Relaxed structures: Hf5AlSiC3

In Hf5AlSiC3, every Hf atom was replaced by Ti, Zr or Ta. Each began in the structure of Hf5AlSiC3, and the atoms and the lattice relaxed within its symmetry.

Hf5AlSiC3 (R3m), relaxed in r2SCAN (VASP):
{"group": "R3m", "cell": {"a": 3.275, "c": 49.327}, "sites": [["Al", "3a", 0, 0, 0.4027], ["C", "3a", 0, 0, 0.1406], ["C", "3a", 0, 0, 0.8631], ["C", "3a", 0, 0, 0.9972], ["Hf", "3a", 0, 0, 0.2206], ["Hf", "3a", 0, 0, 0.3051], ["Hf", "3a", 0, 0, 0.502], ["Hf", "3a", 0, 0, 0.6891], ["Hf", "3a", 0, 0, 0.7834], ["Si", "3a", 0, 0, 0.5962]]}

Hf5AlSiC3 (R3m), relaxed in vdW-DF-C09 (SIESTA):
{"group": "R3m", "cell": {"a": 3.267, "c": 49.338}, "sites": [["Al", "3a", 0, 0, 0.5972], ["C", "3a", 0, 0, 0.0028], ["C", "3a", 0, 0, 0.137], ["C", "3a", 0, 0, 0.8593], ["Hf", "3a", 0, 0, 0.2166], ["Hf", "3a", 0, 0, 0.3109], ["Hf", "3a", 0, 0, 0.498], ["Hf", "3a", 0, 0, 0.6949], ["Hf", "3a", 0, 0, 0.7794], ["Si", "3a", 0, 0, 0.4038]]}

Ti5AlSiC3 (R3m), relaxed in r2SCAN (VASP):
{"group": "R3m", "cell": {"a": 3.065, "c": 47.081}, "sites": [["Al", "3a", 0, 0, 0.597], ["C", "3a", 0, 0, 0.0027], ["C", "3a", 0, 0, 0.1375], ["C", "3a", 0, 0, 0.8589], ["Si", "3a", 0, 0, 0.4041], ["Ti", "3a", 0, 0, 0.2152], ["Ti", "3a", 0, 0, 0.3118], ["Ti", "3a", 0, 0, 0.4979], ["Ti", "3a", 0, 0, 0.6943], ["Ti", "3a", 0, 0, 0.7805]]}

Ti5AlSiC3 (R3m), relaxed in vdW-DF-C09 (SIESTA):
{"group": "R3m", "cell": {"a": 3.052, "c": 47.014}, "sites": [["Al", "3a", 0, 0, 0.4031], ["C", "3a", 0, 0, 0.1413], ["C", "3a", 0, 0, 0.8623], ["C", "3a", 0, 0, 0.9973], ["Si", "3a", 0, 0, 0.5958], ["Ti", "3a", 0, 0, 0.2193], ["Ti", "3a", 0, 0, 0.3057], ["Ti", "3a", 0, 0, 0.5021], ["Ti", "3a", 0, 0, 0.6882], ["Ti", "3a", 0, 0, 0.7849]]}

Zr5AlSiC3 (R3m), relaxed in r2SCAN (VASP):
{"group": "R3m", "cell": {"a": 3.334, "c": 50.138}, "sites": [["Al", "3a", 0, 0, 0.5973], ["C", "3a", 0, 0, 0.0028], ["C", "3a", 0, 0, 0.1368], ["C", "3a", 0, 0, 0.8596], ["Si", "3a", 0, 0, 0.4038], ["Zr", "3a", 0, 0, 0.2167], ["Zr", "3a", 0, 0, 0.3109], ["Zr", "3a", 0, 0, 0.498], ["Zr", "3a", 0, 0, 0.695], ["Zr", "3a", 0, 0, 0.7793]]}

Zr5AlSiC3 (R3m), relaxed in vdW-DF-C09 (SIESTA):
{"group": "R3m", "cell": {"a": 3.311, "c": 50.035}, "sites": [["Al", "3a", 0, 0, 0.5972], ["C", "3a", 0, 0, 0.0027], ["C", "3a", 0, 0, 0.137], ["C", "3a", 0, 0, 0.8594], ["Si", "3a", 0, 0, 0.4039], ["Zr", "3a", 0, 0, 0.2166], ["Zr", "3a", 0, 0, 0.3109], ["Zr", "3a", 0, 0, 0.498], ["Zr", "3a", 0, 0, 0.6949], ["Zr", "3a", 0, 0, 0.7794]]}

Ta5AlSiC3 (R3m), relaxed in r2SCAN (VASP):
{"group": "R3m", "cell": {"a": 3.122, "c": 47.645}, "sites": [["Al", "3a", 0, 0, 0.5978], ["C", "3a", 0, 0, 0.003], ["C", "3a", 0, 0, 0.1373], ["C", "3a", 0, 0, 0.8586], ["Si", "3a", 0, 0, 0.403], ["Ta", "3a", 0, 0, 0.2182], ["Ta", "3a", 0, 0, 0.3106], ["Ta", "3a", 0, 0, 0.4981], ["Ta", "3a", 0, 0, 0.696], ["Ta", "3a", 0, 0, 0.7773]]}

Ta5AlSiC3 (R3m), relaxed in vdW-DF-C09 (SIESTA):
{"group": "R3m", "cell": {"a": 3.113, "c": 47.776}, "sites": [["Al", "3a", 0, 0, 0.5977], ["C", "3a", 0, 0, 0.0029], ["C", "3a", 0, 0, 0.1375], ["C", "3a", 0, 0, 0.8587], ["Si", "3a", 0, 0, 0.4031], ["Ta", "3a", 0, 0, 0.218], ["Ta", "3a", 0, 0, 0.3105], ["Ta", "3a", 0, 0, 0.4983], ["Ta", "3a", 0, 0, 0.6955], ["Ta", "3a", 0, 0, 0.7778]]}

Ti5AlSiC3 (R3m), held on the lattice of Hf5AlSiC3, relaxed in PBEsol (VASP):
{"group": "R3m", "cell": {"a": 3.254, "c": 49.211}, "sites": [["Al", "3a", 0, 0, 0.5969], ["C", "3a", 0, 0, 0.0041], ["C", "3a", 0, 0, 0.1374], ["C", "3a", 0, 0, 0.8572], ["Si", "3a", 0, 0, 0.4048], ["Ti", "3a", 0, 0, 0.2114], ["Ti", "3a", 0, 0, 0.315], ["Ti", "3a", 0, 0, 0.4969], ["Ti", "3a", 0, 0, 0.6941], ["Ti", "3a", 0, 0, 0.7824]]}

Ti5AlSiC3 (R3m), held on the lattice of Hf5AlSiC3, relaxed in r2SCAN (VASP):
{"group": "R3m", "cell": {"a": 3.275, "c": 49.329}, "sites": [["Al", "3a", 0, 0, 0.597], ["C", "3a", 0, 0, 0.0039], ["C", "3a", 0, 0, 0.1372], ["C", "3a", 0, 0, 0.8576], ["Si", "3a", 0, 0, 0.4046], ["Ti", "3a", 0, 0, 0.2119], ["Ti", "3a", 0, 0, 0.3146], ["Ti", "3a", 0, 0, 0.497], ["Ti", "3a", 0, 0, 0.6942], ["Ti", "3a", 0, 0, 0.782]]}

Ti5AlSiC3 (R3m), held on the lattice of Hf5AlSiC3, relaxed in vdW-DF-C09 (SIESTA):
{"group": "R3m", "cell": {"a": 3.267, "c": 49.337}, "sites": [["Al", "3a", 0, 0, 0.5968], ["C", "3a", 0, 0, 0.004], ["C", "3a", 0, 0, 0.1374], ["C", "3a", 0, 0, 0.8573], ["Si", "3a", 0, 0, 0.4048], ["Ti", "3a", 0, 0, 0.2115], ["Ti", "3a", 0, 0, 0.3148], ["Ti", "3a", 0, 0, 0.497], ["Ti", "3a", 0, 0, 0.694], ["Ti", "3a", 0, 0, 0.7824]]}
